BaIn2H2 (P-3m1)

BaIn2H2 was built from BaGa2H2 (P-3m1) by replacing Ga by In.

Method
Our DFT code relaxed the cell in PBEsol, with our DFT code's soft PAW datasets, plane waves to 420 eV, Gaussian smearing of 0.1 eV. A copy was also relaxed with the hybrid HSE06 (our DFT code), the machine-learned potential PET-OMAD-S and r2SCAN (our DFT code).

Computing times, on virtual CPUs of a shared AMD EPYC server
Method | k-points | One run
PBEsol (our DFT code) | 9×9×7 | 26 s on 1 CPU
r2SCAN (our DFT code) | 9×9×7 | 29 s on 1 CPU
mBEEF (VASP) | 9×9×7 | not given
HSE06 (our DFT code) | 7×7×6 | 42 s on 2 CPUs
HSEsol (our DFT code) | 7×7×6 | 43 s on 2 CPUs
PET-OMAD-S | n/a | under 1 s on 1 CPU
One run is the wall time to compute the 5-atom cell from scratch, at fixed geometry with those k-points, plus any analysis of its bands, orbitals and charges, which differs between methods.

HSE06 tends to make a metal's bands too wide and its moments too large, so a GGA is often nearer to measurement. The density of states is a broadened average over interpolated bands, and can be 20% or more from the value at the Fermi level itself.

Structure
The crystal is trigonal (P-3m1). Its primitive cell in POSCAR format:
BaIn2H2
1.0
4.8662 0 0
-2.4331 4.2142 0
0 0 4.8993
H In Ba
2 2 1
Direct
0.3333 0.6667 0.078
0.6667 0.3333 0.922
0.3333 0.6667 0.4642
0.6667 0.3333 0.5358
0 0 0

Stability
At 0 K, PBEsol finds no imaginary vibration in a supercell of 135 atoms.

Properties
Property | PBEsol | HSE06 | PET-OMAD-S | r2SCAN
Formation energy (eV/atom) | −0.412 | −0.426 | −0.395 | −0.489
Volume per atom (Å³) | 20.09 | 21.27 | 20.15 | 21.39
Bulk modulus (GPa) | 38 | 35 | 33 | n/a
Density of states at E_F (states/eV per atom) | 0.05 | 0.03 | n/a | 0.04
Shear modulus (GPa) | 32 | 31 | 27 | n/a
Debye temperature from elasticity (K) | 277 | 272 | 254 | n/a
Highest phonon at Γ (cm⁻¹) | 1194 | 1267 | 1087 | n/a

It has no band gap in PBEsol. It has none in HSE06 or HSEsol either.